Monoclinic Ta4NbMo3C6 from first principles

Ta4NbMo3C6 was derived from Ta2Nb2C3 (R3m; itself made from Ta4C3 by substitution) by replacing 75% of the Nb by Mo in an ordered pattern.

How was it computed?
Structure relaxed by PBEsol in a DFT program. Relaxed separately: the machine-learned potential PET-OMat-S.

Computing times, on virtual CPUs of a shared Intel Xeon (Granite Rapids) server
Method | k-points | One run
PBEsol | 10×6×3 | 3.3 min on 1 CPU
r2SCAN | 10×6×3 | 1.8 min on 1 CPU
PET-OMat-S | n/a | under 1 s on 1 CPU
One run is the wall time to compute the 14-atom cell from scratch, at fixed geometry with those k-points, plus any analysis of its bands, orbitals and charges, which differs between methods.

The density of states is a broadened average over interpolated bands, and can be 20% or more from the value at the Fermi level itself. The formation energy's elemental references include diamond-cubic C.

Where are the atoms?
The crystal is monoclinic (Pm). Its primitive cell in fractional coordinates:
a, b, c = 3.091, 5.348, 10.077 Å; α, β, γ = 100.27°, 90°, 90°
C 0 0.493 0.4816
C 0.5 0.9937 0.4816
C 0.5 0.5062 0.0156
C 0 0.005 0.0161
C 0 0.9194 0.744
C 0.5 0.4089 0.7417
Mo 0 0.7931 0.3772
Mo 0.5 0.29 0.3765
Mo 0 0.2042 0.6086
Nb 0.5 0.7043 0.6159
Ta 0.5 0.1272 0.8805
Ta 0 0.6271 0.8821
Ta 0 0.3789 0.1337
Ta 0.5 0.8791 0.1349

What does the calculation predict?
Property | Method and value
Formation energy (eV/atom) | PBEsol gives −0.441, PET-OMat-S gives −0.406
Volume per atom (Å³) | PBEsol gives 11.71, PET-OMat-S gives 12.04
Bulk modulus (GPa) | PET-OMat-S gives 271
Density of states within 0.4 eV of E_F (states/eV per atom) | PBEsol gives 0.39

It has no band gap in PBEsol, and the states at the Fermi level are mainly Ta d and Mo d.

What is known of its stability?
At 0 K, PET-OMat-S finds no imaginary vibration in a supercell of 56 atoms. Its PBEsol energy of mixing from Ta2Nb2C3 and Ta2Mo2C3 in the R3m structure is −44 meV/atom.